Computed properties of Fe3CoPt4Ag4 (Pmm2)

Fe3CoPt4Ag4 was modelled from Fe3CoPt4Ni4 (Pmm2; itself made from Ni3Fe by substitution) by replacing Ni by Ag.

We optimised the atoms and lattice with plane-wave PBE in VASP, keeping the symmetry. We then ran r2SCAN (VASP) on the result. For comparison we relaxed it with the machine-learned potential PET-OMat-S.

Computing times, on virtual CPUs of a shared server
Method | k-points | One run
PBE (VASP) | 8×8×3 | 2.7 min on 16 CPUs
r2SCAN (VASP) | 8×8×3 | 15 min on 16 CPUs
PET-OMat-S | n/a | under 1 s on 1 CPU
One run is the wall time to compute the 12-atom cell from scratch, at fixed geometry with those k-points, plus any analysis of its bands, orbitals and charges, which differs between methods.

The density of states is a broadened average over interpolated bands, and can be 20% or more from the value at the Fermi level itself. The spins were started parallel, and another order may lie lower.

The crystal is orthorhombic (Pmm2). Its primitive cell in fractional coordinates:
a, b, c = 3.965, 3.87, 11.884 Å; α, β, γ = 90°, 90°, 90°
Fe 0 0 0.9887
Fe 0 0 0.3367
Fe 0 0 0.6788
Co 0.5 0.5 0.9916
Ag 0 0.5 0.1581
Ag 0.5 0 0.1564
Ag 0.5 0 0.5032
Ag 0.5 0.5 0.6703
Pt 0 0.5 0.5005
Pt 0.5 0.5 0.3324
Pt 0 0.5 0.8416
Pt 0.5 0 0.8417

At 0 K, PET-OMat-S finds no imaginary vibration in a supercell of 48 atoms. In PBE it is unstable against its elements.

Formation energy (eV/atom): PBE gives 0.081, PET-OMat-S gives 0.067
Spin moment per atom (μB): PBE gives 1.06, r2SCAN gives 1.12
Volume per atom (Å³): PBE gives 15.20, PET-OMat-S gives 15.17
Bulk modulus (GPa): PET-OMat-S gives 141
Density of states within 0.4 eV of E_F (states/eV per atom): PBE gives 0.89, r2SCAN gives 0.60

It has no band gap in PBE. The force field EAM disagrees on the bulk modulus, giving 188 GPa.